Relaxed structures: V4AuCuC2

One point defect at a time was put into V4AuCuC2: V vacancy (site 1 of 2); V vacancy (site 2 of 2). The perfect cell has 32 atoms. Its lattice was held, and the atoms relaxed.

V4AuCuC2 (P-6m2), relaxed in r2SCAN+SOC:
{"group": "P-6m2", "cell": {"a": 2.9, "c": 12.985}, "sites": [["Au", "1d", "1/3", "2/3", 0.5], ["C", "2i", "2/3", "1/3", 0.2429], ["Cu", "1a", 0, 0, 0], ["V", "2g", 0, 0, 0.3268], ["V", "2h", "1/3", "2/3", 0.1591]]}

A neutral V vacancy (site 1 of 2) in V4AuCuC2 (P-6m2), 32-atom cell, relaxed in r2SCAN:
{"group": "P3m1", "cell": {"a": 5.804, "c": 12.997}, "sites": [["Au", "1c", "2/3", "1/3", 0.4956], ["Au", "3d", 0.1666, 0.3332, 0.5009], ["C", "1b", "1/3", "2/3", 0.2468], ["C", "1b", "1/3", "2/3", 0.7559], ["C", "3d", 0.3343, 0.1672, 0.7575], ["C", "3d", 0.342, 0.171, 0.2416], ["Cu", "1a", 0, 0, 0.0011], ["Cu", "3d", 0.0236, 0.5118, 0.0007], ["V", "1a", 0, 0, 0.6731], ["V", "1c", "2/3", "1/3", 0.148], ["V", "1c", "2/3", "1/3", 0.8438], ["V", "3d", 0.1638, 0.3276, 0.1638], ["V", "3d", 0.1669, 0.3337, 0.8408], ["V", "3d", 0.501, 0.002, 0.6736], ["V", "3d", 0.5048, 0.0097, 0.3241]]}

A neutral V vacancy (site 1 of 2) in V4AuCuC2 (P-6m2), 32-atom cell, relaxed in PBEsol:
{"group": "P3m1", "cell": {"a": 5.765, "c": 12.926}, "sites": [["Au", "1c", "2/3", "1/3", 0.4961], ["Au", "3d", 0.1663, 0.3327, 0.5006], ["C", "1b", "1/3", "2/3", 0.2458], ["C", "1b", "1/3", "2/3", 0.7561], ["C", "3d", 0.3341, 0.1671, 0.7572], ["C", "3d", 0.3381, 0.169, 0.243], ["Cu", "1a", 0, 0, 0.0009], ["Cu", "3d", 0.019, 0.5095, 0.0005], ["V", "1a", 0, 0, 0.673], ["V", "1c", "2/3", "1/3", 0.15], ["V", "1c", "2/3", "1/3", 0.8429], ["V", "3d", 0.1641, 0.3282, 0.1629], ["V", "3d", 0.1668, 0.3337, 0.8406], ["V", "3d", 0.5007, 0.0014, 0.6732], ["V", "3d", 0.5043, 0.0085, 0.3248]]}

A neutral V vacancy (site 1 of 2) in V4AuCuC2 (P-6m2), 32-atom cell, relaxed in r2SCAN+SOC:
{"group": "P3m1", "cell": {"a": 5.8, "c": 12.985}, "sites": [["Au", "1c", "2/3", "1/3", 0.4956], ["Au", "3d", 0.1667, 0.3334, 0.501], ["C", "1b", "1/3", "2/3", 0.2469], ["C", "1b", "1/3", "2/3", 0.7556], ["C", "3d", 0.3343, 0.1671, 0.7572], ["C", "3d", 0.3419, 0.171, 0.2419], ["Cu", "1a", 0, 0, 0.0011], ["Cu", "3d", 0.0231, 0.5116, 0.0007], ["V", "1a", 0, 0, 0.6726], ["V", "1c", "2/3", "1/3", 0.1484], ["V", "1c", "2/3", "1/3", 0.8436], ["V", "3d", 0.1638, 0.3276, 0.164], ["V", "3d", 0.1668, 0.3337, 0.8406], ["V", "3d", 0.501, 0.0019, 0.6731], ["V", "3d", 0.5047, 0.0093, 0.3247]]}

A neutral V vacancy (site 2 of 2) in V4AuCuC2 (P-6m2), 32-atom cell, relaxed in r2SCAN:
{"group": "P3m1", "cell": {"a": 5.804, "c": 12.997}, "sites": [["Au", "1a", 0, 0, 0.4993], ["Au", "3d", 0.5013, 0.0027, 0.5001], ["C", "1c", "2/3", "1/3", 0.2395], ["C", "1c", "2/3", "1/3", 0.7587], ["C", "3d", 0.1667, 0.3335, 0.7579], ["C", "3d", 0.1698, 0.3395, 0.2427], ["Cu", "1b", "1/3", "2/3", 0.0032], ["Cu", "3d", 0.3356, 0.1678, 0.9984], ["V", "1a", 0, 0, 0.8418], ["V", "1b", "1/3", "2/3", 0.3324], ["V", "1b", "1/3", "2/3", 0.6733], ["V", "3d", 0.0008, 0.5004, 0.8419], ["V", "3d", 0.0081, 0.5041, 0.1606], ["V", "3d", 0.3274, 0.1637, 0.3221], ["V", "3d", 0.3338, 0.1669, 0.6739]]}

A neutral V vacancy (site 2 of 2) in V4AuCuC2 (P-6m2), 32-atom cell, relaxed in PBEsol:
{"group": "P3m1", "cell": {"a": 5.765, "c": 12.926}, "sites": [["Au", "1a", 0, 0, 0.4995], ["Au", "3d", 0.5009, 0.0019, 0.5002], ["C", "1c", "2/3", "1/3", 0.2395], ["C", "1c", "2/3", "1/3", 0.7591], ["C", "3d", 0.1669, 0.3338, 0.7581], ["C", "3d", 0.1676, 0.3353, 0.2411], ["Cu", "1b", "1/3", "2/3", 0.0028], ["Cu", "3d", 0.3247, 0.1624, 0.9994], ["V", "1a", 0, 0, 0.8409], ["V", "1b", "1/3", "2/3", 0.3316], ["V", "1b", "1/3", "2/3", 0.6736], ["V", "3d", 0.0006, 0.5003, 0.8425], ["V", "3d", 0.0082, 0.5041, 0.1598], ["V", "3d", 0.3287, 0.1644, 0.3231], ["V", "3d", 0.3342, 0.1671, 0.6739]]}

A neutral V vacancy (site 2 of 2) in V4AuCuC2 (P-6m2), 32-atom cell, relaxed in r2SCAN+SOC:
{"group": "P3m1", "cell": {"a": 5.8, "c": 12.985}, "sites": [["Au", "1a", 0, 0, 0.4993], ["Au", "3d", 0.5014, 0.0028, 0.5001], ["C", "1c", "2/3", "1/3", 0.2399], ["C", "1c", "2/3", "1/3", 0.7583], ["C", "3d", 0.1667, 0.3335, 0.7576], ["C", "3d", 0.1696, 0.3391, 0.2429], ["Cu", "1b", "1/3", "2/3", 0.0032], ["Cu", "3d", 0.3361, 0.168, 0.9984], ["V", "1a", 0, 0, 0.8416], ["V", "1b", "1/3", "2/3", 0.333], ["V", "1b", "1/3", "2/3", 0.6727], ["V", "3d", 0.0008, 0.5004, 0.8416], ["V", "3d", 0.0084, 0.5042, 0.1609], ["V", "3d", 0.3275, 0.1638, 0.3228], ["V", "3d", 0.3337, 0.1668, 0.6733]]}
